Relaxed structures: Y3Ni6Al2

In Y3Ni6Al2, one Al atom in 8 was replaced by Zn or Sn. All runs used one cell of 44 atoms, in which the atoms and the lattice relaxed.

Y3Ni6Al2 (Im-3m), relaxed in GAM (VASP):
{"group": "Im-3m", "cell": {"a": 8.938}, "sites": [["Al", "8c", 0.25, 0.25, 0.25], ["Ni", "24h", 0, 0.3388, 0.3388], ["Y", "12e", 0, 0, 0.2826]]}

Y3Ni6Al2 (Im-3m), relaxed in r2SCAN+SOC (our DFT code):
{"group": "Im-3m", "cell": {"a": 8.882}, "sites": [["Al", "8c", 0.25, 0.25, 0.25], ["Ni", "24h", 0, 0.3332, 0.3332], ["Y", "12e", 0, 0, 0.2942]]}

Y3Ni6Al2 (Im-3m), relaxed in HSEsol (our DFT code):
{"group": "Im-3m", "cell": {"a": 8.812}, "sites": [["Al", "8c", 0.25, 0.25, 0.25], ["Ni", "24h", 0, 0.3313, 0.3313], ["Y", "12e", 0, 0, 0.2986]]}

Zn substituting for Al in Y3Ni6Al2 (Im-3m), 1 in 8, relaxed in r2SCAN (our DFT code):
{"group": "R-3m", "cell": {"a": 12.571, "c": 15.325}, "sites": [["Al", "3b", 0, 0, 0.5], ["Al", "9d", 0, 0.5, 0.5], ["Al", "9e", 0, 0.5, 0], ["Ni", "18h", 0.1095, 0.5548, 0.6392], ["Ni", "18h", 0.1111, 0.2221, 0.4726], ["Ni", "36i", 0.0001, 0.3329, 0.4168], ["Y", "18h", 0.0979, 0.1959, 0.1508], ["Y", "18h", 0.098, 0.196, 0.6527], ["Zn", "3a", 0, 0, 0]]}

Zn substituting for Al in Y3Ni6Al2 (Im-3m), 1 in 8, relaxed in PBEsol (our DFT code):
{"group": "R-3m", "cell": {"a": 12.471, "c": 15.209}, "sites": [["Al", "3b", 0, 0, 0.5], ["Al", "9d", 0, 0.5, 0.5], ["Al", "9e", 0, 0.5, 0], ["Ni", "18h", 0.1081, 0.5541, 0.6407], ["Ni", "18h", 0.1096, 0.5548, 0.1407], ["Ni", "36i", 0.0005, 0.336, 0.2498], ["Y", "18h", 0.0973, 0.1945, 0.1513], ["Y", "18h", 0.0974, 0.1949, 0.6532], ["Zn", "3a", 0, 0, 0]]}

Zn substituting for Al in Y3Ni6Al2 (Im-3m), 1 in 8, relaxed in GAM (VASP):
{"group": "R-3m", "cell": {"a": 12.663, "c": 15.444}, "sites": [["Al", "3b", 0, 0, 0.5], ["Al", "9d", 0, 0.5, 0.5], ["Al", "9e", 0, 0.5, 0], ["Ni", "18h", 0.1054, 0.5527, 0.6428], ["Ni", "18h", 0.1079, 0.554, 0.1426], ["Ni", "36i", 0.0004, 0.3389, 0.25], ["Y", "18h", 0.0941, 0.1881, 0.6563], ["Y", "18h", 0.095, 0.19, 0.1554], ["Zn", "3a", 0, 0, 0]]}

Zn substituting for Al in Y3Ni6Al2 (Im-3m), 1 in 8, relaxed in r2SCAN+SOC (our DFT code):
{"group": "R-3m", "cell": {"a": 12.571, "c": 15.325}, "sites": [["Al", "3b", 0, 0, 0.5], ["Al", "9d", 0, 0.5, 0.5], ["Al", "9e", 0, 0.5, 0], ["Ni", "18h", 0.1097, 0.5548, 0.6392], ["Ni", "18h", 0.111, 0.222, 0.4725], ["Ni", "36i", 0.0002, 0.333, 0.4169], ["Y", "18h", 0.098, 0.196, 0.1508], ["Y", "18h", 0.0981, 0.1962, 0.6526], ["Zn", "3a", 0, 0, 0]]}

Zn substituting for Al in Y3Ni6Al2 (Im-3m), 1 in 8, relaxed in HSE06 (our DFT code):
{"group": "R-3m", "cell": {"a": 12.61, "c": 15.348}, "sites": [["Al", "3b", 0, 0, 0.5], ["Al", "9d", 0, 0.5, 0.5], ["Al", "9e", 0, 0.5, 0], ["Ni", "18h", 0.11, 0.22, 0.4707], ["Ni", "18h", 0.1103, 0.5552, 0.6374], ["Ni", "36i", 0.0007, 0.3309, 0.2498], ["Y", "18h", 0.0995, 0.1991, 0.6512], ["Y", "18h", 0.0997, 0.1993, 0.1493], ["Zn", "3a", 0, 0, 0]]}

Zn substituting for Al in Y3Ni6Al2 (Im-3m), 1 in 8, relaxed in HSEsol (our DFT code):
{"group": "R-3m", "cell": {"a": 12.478, "c": 15.189}, "sites": [["Al", "3b", 0, 0, 0.5], ["Al", "9d", 0, 0.5, 0.5], ["Al", "9e", 0, 0.5, 0], ["Ni", "18h", 0.1101, 0.555, 0.6381], ["Ni", "18h", 0.1104, 0.2208, 0.4714], ["Ni", "36i", 0.0006, 0.332, 0.2498], ["Y", "18h", 0.0994, 0.1987, 0.1494], ["Y", "18h", 0.0994, 0.1988, 0.6513], ["Zn", "3a", 0, 0, 0]]}

Sn substituting for Al in Y3Ni6Al2 (Im-3m), 1 in 8, relaxed in r2SCAN (our DFT code):
{"group": "R-3m", "cell": {"a": 12.616, "c": 15.403}, "sites": [["Al", "3b", 0, 0, 0.5], ["Al", "9d", 0, 0.5, 0.5], ["Al", "9e", 0, 0.5, 0], ["Ni", "18h", 0.1016, 0.5508, 0.6388], ["Ni", "18h", 0.1107, 0.2214, 0.4718], ["Ni", "36i", 0.0001, 0.3345, 0.0833], ["Sn", "3a", 0, 0, 0], ["Y", "18h", 0.0972, 0.1944, 0.6517], ["Y", "18h", 0.0986, 0.1972, 0.1518]]}

Sn substituting for Al in Y3Ni6Al2 (Im-3m), 1 in 8, relaxed in PBEsol (our DFT code):
{"group": "R-3m", "cell": {"a": 12.514, "c": 15.278}, "sites": [["Al", "3b", 0, 0, 0.5], ["Al", "9d", 0, 0.5, 0.5], ["Al", "9e", 0, 0.5, 0], ["Ni", "18h", 0.1004, 0.5502, 0.6406], ["Ni", "18h", 0.1104, 0.5552, 0.1402], ["Ni", "36i", 0.0012, 0.336, 0.2499], ["Sn", "3a", 0, 0, 0], ["Y", "18h", 0.0965, 0.1931, 0.6524], ["Y", "18h", 0.0979, 0.1957, 0.1525]]}

Sn substituting for Al in Y3Ni6Al2 (Im-3m), 1 in 8, relaxed in GAM (VASP):
{"group": "R-3m", "cell": {"a": 12.697, "c": 15.504}, "sites": [["Al", "3b", 0, 0, 0.5], ["Al", "9d", 0, 0.5, 0.5], ["Al", "9e", 0, 0.5, 0], ["Ni", "18h", 0.1004, 0.5502, 0.6432], ["Ni", "18h", 0.1082, 0.5541, 0.1426], ["Ni", "36i", 0.0009, 0.3391, 0.25], ["Sn", "3a", 0, 0, 0], ["Y", "18h", 0.0935, 0.187, 0.6557], ["Y", "18h", 0.0951, 0.1902, 0.1568]]}

Sn substituting for Al in Y3Ni6Al2 (Im-3m), 1 in 8, relaxed in r2SCAN+SOC (our DFT code):
{"group": "R-3m", "cell": {"a": 12.614, "c": 15.405}, "sites": [["Al", "3b", 0, 0, 0.5], ["Al", "9d", 0, 0.5, 0.5], ["Al", "9e", 0, 0.5, 0], ["Ni", "18h", 0.1016, 0.5508, 0.6388], ["Ni", "18h", 0.1107, 0.2214, 0.4718], ["Ni", "36i", 0.0001, 0.3345, 0.0833], ["Sn", "3a", 0, 0, 0], ["Y", "18h", 0.0972, 0.1944, 0.6517], ["Y", "18h", 0.0986, 0.1972, 0.1518]]}

Sn substituting for Al in Y3Ni6Al2 (Im-3m), 1 in 8, relaxed in HSE06 (our DFT code):
{"group": "R-3m", "cell": {"a": 12.647, "c": 15.439}, "sites": [["Al", "3b", 0, 0, 0.5], ["Al", "9d", 0, 0.5, 0.5], ["Al", "9e", 0, 0.5, 0], ["Ni", "18h", 0.1034, 0.5517, 0.6365], ["Ni", "18h", 0.1097, 0.2194, 0.4696], ["Ni", "36i", 0.0013, 0.3302, 0.2499], ["Sn", "3a", 0, 0, 0], ["Y", "18h", 0.099, 0.198, 0.65], ["Y", "18h", 0.1, 0.2, 0.1499]]}

Sn substituting for Al in Y3Ni6Al2 (Im-3m), 1 in 8, relaxed in HSEsol (our DFT code):
{"group": "R-3m", "cell": {"a": 12.515, "c": 15.279}, "sites": [["Al", "3b", 0, 0, 0.5], ["Al", "9d", 0, 0.5, 0.5], ["Al", "9e", 0, 0.5, 0], ["Ni", "18h", 0.1029, 0.5515, 0.6373], ["Ni", "18h", 0.11, 0.2201, 0.4703], ["Ni", "36i", 0.0013, 0.3313, 0.2499], ["Sn", "3a", 0, 0, 0], ["Y", "18h", 0.0988, 0.1977, 0.6502], ["Y", "18h", 0.0998, 0.1996, 0.1501]]}
